Relaxed structures: MgPb2I6

Sheets with different numbers of layers were taken from layered MgPb2I6, stacked as in the bulk. Each sheet stands free in vacuum, and its atoms and in-plane lattice relaxed.

MgPb2I6 (C2/m), relaxed in HSE06+D3 (VASP):
{"group": "C2/m", "cell": {"a": 16.5, "b": 4.425, "c": 10.593, "beta": 104.09}, "sites": [["I", "4i", 0.0195, 0, 0.2805], ["I", "4i", 0.1246, 0.5, 0.0178], ["I", "4i", 0.1894, 0.5, 0.6436], ["Mg", "2a", 0, 0, 0], ["Pb", "4i", 0.1657, 0.5, 0.3276]]}

MgPb2I6 (C2/m), relaxed in rVV10 (our DFT code):
{"group": "C2/m", "cell": {"a": 16.082, "b": 4.441, "c": 10.456, "beta": 102.2}, "sites": [["I", "4i", 0.0164, 0, 0.2878], ["I", "4i", 0.1298, 0.5, 0.0126], ["I", "4i", 0.1815, 0.5, 0.6472], ["Mg", "2a", 0, 0, 0], ["Pb", "4i", 0.1678, 0.5, 0.3292]]}

A sheet of MgPb2I6 (C2/m), 1 layer, relaxed in HSE06+D3 (VASP):
9
Lattice="11.9389 -0.0014 0 -0.819 4.3471 0 0 0 16.9599" pbc="T T F"
I 5.138 0.968 6.549
I 8.837 3.916 6.727
I 0.704 2.383 6.811
Mg 0 0 8.48
Pb 7.736 1.458 8.505
Pb 3.384 2.888 8.455
I 10.416 1.962 10.149
I 2.283 0.43 10.232
I 5.982 3.378 10.411

A sheet of MgPb2I6 (C2/m), 1 layer, relaxed in rVV10 (our DFT code):
9
Lattice="11.9554 0.0017 0 -0.819 4.3472 0 0 0 16.9599" pbc="T T F"
I 5.163 0.973 6.47
I 8.833 3.915 6.681
I 0.705 2.384 6.769
Mg 0 0 8.48
Pb 7.72 1.454 8.508
Pb 3.417 2.894 8.452
I 10.432 1.965 10.191
I 2.304 0.434 10.278
I 5.973 3.376 10.49

A sheet of MgPb2I6 (C2/m), 1 layer, relaxed in r2SCAN+D3(BJ) (our DFT code):
9
Lattice="11.894 0.0002 0 -0.8154 4.3278 0 0 0 16.9599" pbc="T T F"
I 5.129 0.966 6.518
I 8.785 3.896 6.716
I 0.707 2.374 6.797
Mg 0 0 8.48
Pb 7.689 1.449 8.509
Pb 3.389 2.879 8.451
I 2.293 0.432 10.244
I 10.371 1.954 10.163
I 5.95 3.362 10.442

A sheet of MgPb2I6 (C2/m), 2 layers, relaxed in HSE06+D3 (VASP):
18
Lattice="11.9429 -0.0016 0 -0.8194 4.349 0 0 0 23.9584" pbc="T T F"
I 5.15 0.97 6.426
I 8.864 3.922 6.61
I 0.709 2.385 6.707
Pb 3.398 2.892 8.33
Mg 0.011 0.002 8.379
Pb 7.756 1.461 8.375
I 10.423 1.964 10.042
I 2.307 0.435 10.113
I 5.999 3.382 10.266
I 0.835 2.409 13.693
I 5.346 1.007 13.846
I 8.354 3.826 13.916
Mg 7.642 1.44 15.58
Pb 3.436 2.899 15.628
Pb 11.021 4.328 15.584
I 9.913 1.868 17.349
I 6.124 3.406 17.252
I 2.503 0.472 17.533

A sheet of MgPb2I6 (C2/m), 2 layers, relaxed in rVV10 (our DFT code):
18
Lattice="11.9636 -0.0004 0 -0.8203 4.3542 0 0 0 23.9584" pbc="T T F"
I 5.185 0.977 6.448
I 8.867 3.925 6.691
I 0.69 2.384 6.802
Pb 3.433 2.901 8.424
Mg 0.007 0.001 8.525
Pb 7.739 1.458 8.489
I 10.424 1.964 10.234
I 2.355 0.444 10.278
I 5.981 3.381 10.447
I 0.865 2.417 13.512
I 5.311 1.001 13.681
I 8.386 3.834 13.725
Mg 7.66 1.443 15.434
Pb 3.413 2.897 15.535
Pb 11.071 4.34 15.469
I 6.156 3.414 17.156
I 9.942 1.873 17.267
I 2.481 0.467 17.511

A sheet of MgPb2I6 (C2/m), 2 layers, relaxed in r2SCAN+D3(BJ) (our DFT code):
18
Lattice="11.8909 -0.0001 0 -0.8153 4.3272 0 0 0 23.9584" pbc="T T F"
I 5.141 0.968 6.454
I 8.812 3.901 6.664
I 0.709 2.374 6.767
Pb 7.705 1.452 8.439
Pb 3.405 2.882 8.389
Mg 0.011 0.002 8.456
I 10.366 1.953 10.134
I 2.326 0.438 10.194
I 5.964 3.364 10.358
I 0.84 2.399 13.6
I 5.294 0.997 13.764
I 8.33 3.81 13.824
Mg 7.608 1.433 15.503
Pb 10.991 4.311 15.52
Pb 3.4 2.881 15.57
I 6.096 3.389 17.192
I 9.884 1.862 17.294
I 2.479 0.467 17.505

A sheet of MgPb2I6 (C2/m), 3 layers, relaxed in HSE06+D3 (VASP):
27
Lattice="11.9593 -0.0019 0 -0.8206 4.3557 0 0 0 30.957" pbc="T T F"
I 5.162 0.973 6.398
I 8.882 3.928 6.585
I 0.709 2.389 6.679
Pb 7.772 1.464 8.344
Pb 3.402 2.896 8.293
Mg 0.013 0.003 8.351
I 10.44 1.967 10.01
I 2.314 0.436 10.073
I 6.008 3.387 10.223
I 0.855 2.416 13.577
I 5.376 1.013 13.739
I 8.366 3.831 13.813
Mg 7.664 1.444 15.479
Pb 3.46 2.907 15.505
Pb 11.046 4.336 15.452
I 6.14 3.412 17.144
I 9.951 1.875 17.218
I 2.513 0.473 17.38
I 8.499 3.856 20.734
I 4.887 0.921 20.947
I 1.054 2.454 20.884
Pb 7.555 1.423 22.613
Mg 3.354 2.887 22.606
Pb 11.104 4.347 22.664
I 2.658 0.501 24.278
I 5.625 3.315 24.372
I 10.165 1.915 24.559

A sheet of MgPb2I6 (C2/m), 3 layers, relaxed in rVV10 (our DFT code):
27
Lattice="11.9624 -0.0024 0 -0.821 4.3576 0 0 0 30.957" pbc="T T F"
I 5.189 0.978 6.444
I 8.865 3.926 6.695
I 0.687 2.386 6.802
Pb 3.435 2.903 8.416
Mg 0.006 0.001 8.526
Pb 7.738 1.458 8.493
I 10.423 1.964 10.238
I 2.36 0.445 10.27
I 5.977 3.382 10.447
I 0.885 2.423 13.492
I 5.342 1.006 13.689
I 8.367 3.833 13.754
Pb 11.082 4.344 15.44
Mg 7.665 1.444 15.479
Pb 3.428 2.902 15.517
I 6.143 3.413 17.204
I 9.989 1.882 17.268
I 2.484 0.468 17.465
I 8.533 3.864 20.51
I 4.908 0.925 20.719
I 1.009 2.446 20.687
Mg 3.362 2.89 22.431
Pb 7.593 1.431 22.464
Pb 11.075 4.343 22.541
I 2.682 0.505 24.155
I 5.645 3.32 24.262
I 10.142 1.911 24.513

A sheet of MgPb2I6 (C2/m), 3 layers, relaxed in r2SCAN+D3(BJ) (our DFT code):
27
Lattice="11.9 -0.0012 0 -0.8163 4.3326 0 0 0 30.957" pbc="T T F"
I 5.154 0.971 6.451
I 8.821 3.905 6.67
I 0.706 2.376 6.767
Pb 7.714 1.453 8.44
Pb 3.41 2.886 8.377
Mg 0.014 0.003 8.458
I 10.377 1.955 10.136
I 2.337 0.44 10.183
I 5.965 3.367 10.349
I 0.866 2.406 13.545
I 5.323 1.003 13.725
I 8.331 3.813 13.792
Pb 11.012 4.318 15.447
Mg 7.626 1.437 15.479
Pb 3.423 2.888 15.51
I 9.929 1.871 17.232
I 6.104 3.393 17.165
I 2.485 0.468 17.413
I 8.469 3.839 20.609
I 4.874 0.918 20.821
I 1.015 2.434 20.774
Pb 7.537 1.42 22.517
Mg 3.337 2.872 22.499
Pb 11.025 4.32 22.58
I 2.645 0.498 24.19
I 5.614 3.301 24.287
I 10.098 1.902 24.506
